RuNi2Cu (R3m)

This crystal was built from CoNi2Cu (R3m; itself made from Ni by substitution) by replacing Co by Ru.

Method
Structure relaxed by PBEsol in the program VASP. Also run on that structure: r2SCAN+rVV10 (VASP). Relaxed separately: the machine-learned potential MACE-MPA-0.

Computing times, on virtual CPUs of a shared server
Method | k-points | One run
PBEsol (VASP) | 16×16×16 | 3.5 min on 8 CPUs
r2SCAN+rVV10 (VASP) | 16×16×16 | 16 min on 12 CPUs
MACE-MPA-0 | n/a | under 1 s on 1 CPU
One run is the wall time to compute the 4-atom cell from scratch, at fixed geometry with those k-points, plus any analysis of its bands, orbitals and charges, which differs between methods.

The plasma energy is the unscreened one, from the bands' slopes on the Fermi surface, which was sampled on a fine grid of its own, and not on the k-mesh. It is not the plasmon's energy, which is shifted by transitions between bands. Among metals that have been measured, Drude fits to optical data mostly come within 10% of such values for simple and noble metals. They are up to about 40% lower for transition metals and their compounds, and lower still for strongly correlated ones. The mean over directions is a root mean square, and can be far from the value in any one direction: here the values in the basal plane and along c differ by a factor of up to 1.7. The spins were started parallel, and another order may lie lower.

Structure
Trigonal, R3m (No. 160, hexagonal axes), with a = 2.554 Å, c = 24.536 Å
Ru 3a (0, 0, 0.7526)
Ni 3a (0, 0, 0.5020), 3a (0, 0, 0.2487)
Cu 3a (0, 0, 0.9967)

Properties
Property | PBEsol | MACE-MPA-0 | r2SCAN+rVV10
Formation energy (eV/atom) | 0.149 | 0.148 | n/a
Spin moment per atom (μB) | 0.12 | n/a | 0.31
Volume per atom (Å³) | 11.55 | 12.09 | n/a
Drude plasma energy (mean over directions), in eV | 5.39 | n/a | n/a

It has no band gap in PBEsol, and the states at the Fermi level are mainly Ni d and Ru d.

Stability
At 0 K, MACE-MPA-0 finds no imaginary vibration in a supercell of 64 atoms. In PBEsol it is unstable against its elements.